Relaxed structures: Cd2ZnS2Se

Films of Cd2ZnS2Se with (100) faces were cut to different thicknesses. Each has the bulk's composition, and bare surfaces. Indices refer to the conventional cell of the ordered crystal (I-4m2). The in-plane lattice was held at the bulk's, and all atoms relaxed.

The (100) surface of Cd2ZnS2Se (I-4m2), 4.1 Å film, relaxed in PBEsol (Quantum ESPRESSO):
12
Lattice="17.4172 0 0 0 4.0445 0 0 0 15.0253" pbc="T T F"
Se 4.626 0 5.355
Cd 5.699 2.022 6.512
S 16.061 0 6.728
Cd 2.698 0 7.03
S 10.439 0 6.992
Zn 17.084 2.022 7.18
Zn 8.375 0 7.845
S 1.731 2.022 8.033
Cd 11.406 2.022 7.995
S 7.352 2.022 8.297
Cd 14.407 0 8.514
Se 13.335 2.022 9.67

The (100) surface of Cd2ZnS2Se (I-4m2), 6.1 Å film, relaxed in PBEsol (Quantum ESPRESSO):
18
Lattice="17.4172 0 0 0 4.0445 0 0 0 17.0506" pbc="T T F"
Se 4.304 0 6.197
S 16.299 0 6.384
S 9.919 0 6.463
Cd 5.704 2.022 6.863
Cd 11.225 2.022 6.883
Zn 17.252 2.022 6.934
Cd 3.051 0 8.525
Zn 8.838 0 8.525
Cd 14.945 0 8.525
S 1.483 2.022 8.525
S 7.558 2.022 8.525
Se 13.245 2.022 8.525
Zn 17.252 2.022 10.117
Cd 5.704 2.022 10.187
Cd 11.225 2.022 10.168
S 9.919 0 10.587
S 16.299 0 10.666
Se 4.304 0 10.853

The (100) surface of Cd2ZnS2Se (I-4m2), 8.1 Å film, relaxed in PBEsol (Quantum ESPRESSO):
24
Lattice="17.4172 0 0 0 4.0445 0 0 0 19.0758" pbc="T T F"
Se 4.336 0 6.191
S 16.433 0 6.328
S 9.819 0 6.423
Cd 11.086 2.022 6.964
Zn 17.284 2.022 7.035
Cd 5.644 2.022 7.061
Cd 14.82 0 8.231
Cd 2.934 0 8.371
Zn 8.747 0 8.451
Se 13.17 2.022 8.473
S 1.426 2.022 8.697
S 7.511 2.022 8.666
S 10.135 0 10.379
S 16.22 0 10.41
Se 4.462 0 10.602
Zn 0.039 2.022 10.625
Cd 11.642 2.022 10.705
Cd 6.112 2.022 10.844
Zn 8.576 0 12.041
Cd 14.353 0 12.015
Cd 2.377 0 12.112
S 1.11 2.022 12.653
S 7.725 2.022 12.747
Se 13.045 2.022 12.885
